Relaxed structures: La5InAl4

In La5InAl4, one Al atom in 16 (site 2 of 2) was replaced by Zn, Tl or Pb. All runs used one cell of 40 atoms, in which the atoms and the lattice relaxed.

La5InAl4 (P4/mmm), relaxed in r2SCAN:
{"group": "P4/mmm", "cell": {"a": 3.83, "c": 19.333}, "sites": [["Al", "2h", 0.5, 0.5, 0.0979], ["Al", "2h", 0.5, 0.5, 0.2943], ["In", "1d", 0.5, 0.5, 0.5], ["La", "1a", 0, 0, 0], ["La", "2g", 0, 0, 0.1957], ["La", "2g", 0, 0, 0.3925]]}

La5InAl4 (P4/mmm), relaxed in PBEsol:
{"group": "P4/mmm", "cell": {"a": 3.774, "c": 18.985}, "sites": [["Al", "2h", 0.5, 0.5, 0.0982], ["Al", "2h", 0.5, 0.5, 0.2939], ["In", "1d", 0.5, 0.5, 0.5], ["La", "1a", 0, 0, 0], ["La", "2g", 0, 0, 0.1958], ["La", "2g", 0, 0, 0.3923]]}

La5InAl4 (P4/mmm), relaxed in HSE06:
{"group": "P4/mmm", "cell": {"a": 3.826, "c": 19.244}, "sites": [["Al", "2h", 0.5, 0.5, 0.098], ["Al", "2h", 0.5, 0.5, 0.2944], ["In", "1d", 0.5, 0.5, 0.5], ["La", "1a", 0, 0, 0], ["La", "2g", 0, 0, 0.1958], ["La", "2g", 0, 0, 0.3928]]}

Zn substituting for Al (site 2 of 2) in La5InAl4 (P4/mmm), 1 in 16, relaxed in r2SCAN:
{"group": "I4mm", "cell": {"a": 7.717, "c": 37.873}, "sites": [["Al", "2a", 0, 0, 0.0978], ["Al", "2a", 0, 0, 0.208], ["Al", "2a", 0, 0, 0.2925], ["Al", "2a", 0, 0, 0.6084], ["Al", "2a", 0, 0, 0.6946], ["Al", "2a", 0, 0, 0.8068], ["Al", "2a", 0, 0, 0.8906], ["Al", "4b", 0, 0.5, 0.103], ["Al", "4b", 0, 0.5, 0.2012], ["Al", "4b", 0, 0.5, 0.2997], ["Al", "4b", 0, 0.5, 0.3965], ["In", "2a", 0, 0, 0.0037], ["In", "2a", 0, 0, 0.4948], ["In", "4b", 0, 0.5, 0.4994], ["La", "8c", 0.2372, 0.2372, 0.3484], ["La", "8c", 0.2384, 0.2384, 0.7503], ["La", "8c", 0.2396, 0.2396, 0.1522], ["La", "8c", 0.241, 0.241, 0.5536], ["La", "8c", 0.2427, 0.2427, 0.9454], ["Zn", "2a", 0, 0, 0.4037]]}

Zn substituting for Al (site 2 of 2) in La5InAl4 (P4/mmm), 1 in 16, relaxed in PBEsol:
{"group": "I4mm", "cell": {"a": 7.594, "c": 37.216}, "sites": [["Al", "2a", 0, 0, 0.0969], ["Al", "2a", 0, 0, 0.2082], ["Al", "2a", 0, 0, 0.2919], ["Al", "2a", 0, 0, 0.609], ["Al", "2a", 0, 0, 0.694], ["Al", "2a", 0, 0, 0.8075], ["Al", "2a", 0, 0, 0.8898], ["Al", "4b", 0, 0.5, 0.103], ["Al", "4b", 0, 0.5, 0.2011], ["Al", "4b", 0, 0.5, 0.2998], ["Al", "4b", 0, 0.5, 0.3965], ["In", "2a", 0, 0, 0.0045], ["In", "2a", 0, 0, 0.4941], ["In", "4b", 0, 0.5, 0.4994], ["La", "8c", 0.2357, 0.2357, 0.3486], ["La", "8c", 0.2376, 0.2376, 0.7504], ["La", "8c", 0.2387, 0.2387, 0.1521], ["La", "8c", 0.2396, 0.2396, 0.5536], ["La", "8c", 0.2411, 0.2411, 0.9452], ["Zn", "2a", 0, 0, 0.4049]]}

Zn substituting for Al (site 2 of 2) in La5InAl4 (P4/mmm), 1 in 16, relaxed in HSE06 (doubtful: this method may have relaxed the cell to another structure than the given one):
{"group": "I4mm", "cell": {"a": 7.652, "c": 38.513}, "sites": [["Al", "2a", 0, 0, 0.1026], ["Al", "2a", 0, 0, 0.2019], ["Al", "2a", 0, 0, 0.2988], ["Al", "2a", 0, 0, 0.6034], ["Al", "2a", 0, 0, 0.7006], ["Al", "2a", 0, 0, 0.8005], ["Al", "2a", 0, 0, 0.8962], ["Al", "4b", 0, 0.5, 0.1029], ["Al", "4b", 0, 0.5, 0.2012], ["Al", "4b", 0, 0.5, 0.2994], ["Al", "4b", 0, 0.5, 0.3969], ["In", "2a", 0, 0, 0.4988], ["In", "2a", 0, 0, 0.9996], ["In", "4b", 0, 0.5, 0.4995], ["La", "8c", 0.2476, 0.2476, 0.3482], ["La", "8c", 0.2488, 0.2488, 0.7502], ["La", "8c", 0.249, 0.249, 0.1523], ["La", "8c", 0.2491, 0.2491, 0.5536], ["La", "8c", 0.2498, 0.2498, 0.4457], ["Zn", "2a", 0, 0, 0.3972]]}

Tl substituting for Al (site 2 of 2) in La5InAl4 (P4/mmm), 1 in 16, relaxed in r2SCAN:
{"group": "I4mm", "cell": {"a": 7.673, "c": 38.816}, "sites": [["Al", "2a", 0, 0, 0.1032], ["Al", "2a", 0, 0, 0.2002], ["Al", "2a", 0, 0, 0.2991], ["Al", "2a", 0, 0, 0.6033], ["Al", "2a", 0, 0, 0.7013], ["Al", "2a", 0, 0, 0.7968], ["Al", "2a", 0, 0, 0.8975], ["Al", "4b", 0, 0.5, 0.1032], ["Al", "4b", 0, 0.5, 0.2008], ["Al", "4b", 0, 0.5, 0.2982], ["Al", "4b", 0, 0.5, 0.3972], ["In", "2a", 0, 0, 0.002], ["In", "2a", 0, 0, 0.4997], ["In", "4b", 0, 0.5, 0.0007], ["La", "8c", 0.2459, 0.2459, 0.8469], ["La", "8c", 0.2465, 0.2465, 0.9473], ["La", "8c", 0.2485, 0.2485, 0.2494], ["La", "8c", 0.2489, 0.2489, 0.5543], ["La", "8c", 0.2495, 0.2495, 0.6522], ["Tl", "2a", 0, 0, 0.3967]]}

Tl substituting for Al (site 2 of 2) in La5InAl4 (P4/mmm), 1 in 16, relaxed in PBEsol:
{"group": "I4mm", "cell": {"a": 7.563, "c": 38.104}, "sites": [["Al", "2a", 0, 0, 0.1031], ["Al", "2a", 0, 0, 0.2002], ["Al", "2a", 0, 0, 0.2992], ["Al", "2a", 0, 0, 0.6035], ["Al", "2a", 0, 0, 0.7011], ["Al", "2a", 0, 0, 0.7968], ["Al", "2a", 0, 0, 0.8973], ["Al", "4b", 0, 0.5, 0.1033], ["Al", "4b", 0, 0.5, 0.2007], ["Al", "4b", 0, 0.5, 0.2982], ["Al", "4b", 0, 0.5, 0.3971], ["In", "2a", 0, 0, 0.0022], ["In", "2a", 0, 0, 0.4997], ["In", "4b", 0, 0.5, 0.0008], ["La", "8c", 0.2458, 0.2458, 0.8469], ["La", "8c", 0.2461, 0.2461, 0.9473], ["La", "8c", 0.2487, 0.2487, 0.2494], ["La", "8c", 0.2488, 0.2488, 0.5544], ["La", "8c", 0.2499, 0.2499, 0.6521], ["Tl", "2a", 0, 0, 0.3966]]}

Tl substituting for Al (site 2 of 2) in La5InAl4 (P4/mmm), 1 in 16, relaxed in HSE06:
{"group": "I4mm", "cell": {"a": 7.668, "c": 38.615}, "sites": [["Al", "2a", 0, 0, 0.103], ["Al", "2a", 0, 0, 0.2004], ["Al", "2a", 0, 0, 0.2989], ["Al", "2a", 0, 0, 0.6033], ["Al", "2a", 0, 0, 0.701], ["Al", "2a", 0, 0, 0.7972], ["Al", "2a", 0, 0, 0.8975], ["Al", "4b", 0, 0.5, 0.1031], ["Al", "4b", 0, 0.5, 0.2007], ["Al", "4b", 0, 0.5, 0.2983], ["Al", "4b", 0, 0.5, 0.3973], ["In", "2a", 0, 0, 0.0019], ["In", "2a", 0, 0, 0.4998], ["In", "4b", 0, 0.5, 0.0007], ["La", "8c", 0.2466, 0.2466, 0.8469], ["La", "8c", 0.2466, 0.2466, 0.9474], ["La", "8c", 0.249, 0.249, 0.5542], ["La", "8c", 0.2491, 0.2491, 0.2494], ["La", "8c", 0.2499, 0.2499, 0.6521], ["Tl", "2a", 0, 0, 0.397]]}

Pb substituting for Al (site 2 of 2) in La5InAl4 (P4/mmm), 1 in 16, relaxed in r2SCAN:
{"group": "I4mm", "cell": {"a": 7.662, "c": 38.958}, "sites": [["Al", "2a", 0, 0, 0.1032], ["Al", "2a", 0, 0, 0.2004], ["Al", "2a", 0, 0, 0.2973], ["Al", "2a", 0, 0, 0.6036], ["Al", "2a", 0, 0, 0.7005], ["Al", "2a", 0, 0, 0.7967], ["Al", "2a", 0, 0, 0.8974], ["Al", "4b", 0, 0.5, 0.1033], ["Al", "4b", 0, 0.5, 0.2005], ["Al", "4b", 0, 0.5, 0.2977], ["Al", "4b", 0, 0.5, 0.3974], ["In", "2a", 0, 0, 0.0025], ["In", "2a", 0, 0, 0.5012], ["In", "4b", 0, 0.5, 0.0012], ["La", "8c", 0.2458, 0.2458, 0.9478], ["La", "8c", 0.2465, 0.2465, 0.8464], ["La", "8c", 0.2493, 0.2493, 0.5546], ["La", "8c", 0.2499, 0.2499, 0.1522], ["La", "8c", 0.2499, 0.2499, 0.249], ["Pb", "2a", 0, 0, 0.3975]]}

Pb substituting for Al (site 2 of 2) in La5InAl4 (P4/mmm), 1 in 16, relaxed in PBEsol:
{"group": "I4mm", "cell": {"a": 7.549, "c": 38.271}, "sites": [["Al", "2a", 0, 0, 0.1032], ["Al", "2a", 0, 0, 0.2003], ["Al", "2a", 0, 0, 0.2977], ["Al", "2a", 0, 0, 0.6036], ["Al", "2a", 0, 0, 0.7007], ["Al", "2a", 0, 0, 0.7965], ["Al", "2a", 0, 0, 0.8973], ["Al", "4b", 0, 0.5, 0.1033], ["Al", "4b", 0, 0.5, 0.2005], ["Al", "4b", 0, 0.5, 0.2977], ["Al", "4b", 0, 0.5, 0.3972], ["In", "2a", 0, 0, 0.0027], ["In", "2a", 0, 0, 0.5009], ["In", "4b", 0, 0.5, 0.0013], ["La", "8c", 0.2453, 0.2453, 0.9478], ["La", "8c", 0.2459, 0.2459, 0.8464], ["La", "8c", 0.2491, 0.2491, 0.5546], ["La", "8c", 0.2496, 0.2496, 0.249], ["La", "8c", 0.2499, 0.2499, 0.1521], ["Pb", "2a", 0, 0, 0.3974]]}

Pb substituting for Al (site 2 of 2) in La5InAl4 (P4/mmm), 1 in 16, relaxed in HSE06:
{"group": "I4mm", "cell": {"a": 7.655, "c": 38.752}, "sites": [["Al", "2a", 0, 0, 0.1031], ["Al", "2a", 0, 0, 0.2005], ["Al", "2a", 0, 0, 0.2972], ["Al", "2a", 0, 0, 0.6034], ["Al", "2a", 0, 0, 0.7004], ["Al", "2a", 0, 0, 0.797], ["Al", "2a", 0, 0, 0.8974], ["Al", "4b", 0, 0.5, 0.1031], ["Al", "4b", 0, 0.5, 0.2005], ["Al", "4b", 0, 0.5, 0.2978], ["Al", "4b", 0, 0.5, 0.3975], ["In", "2a", 0, 0, 0.0023], ["In", "2a", 0, 0, 0.5014], ["In", "4b", 0, 0.5, 0.0012], ["La", "8c", 0.2462, 0.2462, 0.9479], ["La", "8c", 0.2468, 0.2468, 0.8465], ["La", "8c", 0.2496, 0.2496, 0.5544], ["La", "8c", 0.2499, 0.2499, 0.1521], ["La", "8c", 0.2499, 0.2499, 0.749], ["Pb", "2a", 0, 0, 0.3976]]}
